Relaxed structures: Ca2CuO3

Films of Ca2CuO3 with (010) faces were cut to different thicknesses. Each has the bulk's composition, and bare surfaces. The in-plane lattice was held at the bulk's, and all atoms relaxed.

Ca2CuO3 (Immm), relaxed in PBEsol (VASP):
{"group": "Immm", "cell": {"a": 3.236, "b": 3.781, "c": 12.036}, "sites": [["Ca", "4j", 0, 0.5, 0.351], ["Cu", "2d", 0, 0.5, 0], ["O", "2a", 0, 0, 0], ["O", "4j", 0, 0.5, 0.1604]]}

The (010) surface of Ca2CuO3 (Immm), 3.8 Å film, relaxed in PBEsol (VASP):
12
Lattice="12.0359 0 0 0 3.2364 0 0 0 14.8905" pbc="T T F"
O 6.018 1.618 6.218
Ca 4.215 0 6.591
Ca 7.82 0 6.591
Cu 0 0 6.711
O 1.865 0 6.722
O 10.171 0 6.722
O 4.153 1.618 8.169
Cu 6.018 1.618 8.179
O 7.883 1.618 8.169
Ca 1.802 1.618 8.3
Ca 10.233 1.618 8.3
O 0 0 8.673

The (010) surface of Ca2CuO3 (Immm), 5.7 Å film, relaxed in PBEsol (VASP):
18
Lattice="12.0359 0 0 0 3.2364 0 0 0 16.781" pbc="T T F"
O 6.018 1.618 6.442
Cu 0 0 6.507
O 1.893 0 6.605
O 10.143 0 6.605
Ca 4.164 0 6.657
Ca 7.872 0 6.657
O 0 0 8.391
Ca 1.718 1.618 8.391
O 4.065 1.618 8.391
Cu 6.018 1.618 8.391
O 7.971 1.618 8.391
Ca 10.318 1.618 8.391
Ca 4.164 0 10.124
Ca 7.872 0 10.124
O 1.893 0 10.176
O 10.143 0 10.176
Cu 0 0 10.274
O 6.018 1.618 10.339

The (010) surface of Ca2CuO3 (Immm), 7.6 Å film, relaxed in PBEsol (VASP):
24
Lattice="12.0359 0 0 0 3.2364 0 0 0 18.6715" pbc="T T F"
O 6.018 1.618 6.336
Cu 0 0 6.571
Ca 4.175 0 6.611
Ca 7.861 0 6.611
O 1.896 0 6.681
O 10.14 0 6.681
Ca 1.759 1.618 8.342
O 4.112 1.618 8.293
Cu 6.018 1.618 8.258
O 7.923 1.618 8.293
Ca 10.276 1.618 8.342
O 0 0 8.564
O 6.018 1.618 10.107
Ca 4.259 0 10.33
Ca 7.777 0 10.33
Cu 0 0 10.413
O 1.906 0 10.378
O 10.13 0 10.378
O 4.122 1.618 11.991
O 7.914 1.618 11.991
Ca 1.843 1.618 12.061
Cu 6.018 1.618 12.101
Ca 10.193 1.618 12.061
O 0 0 12.336
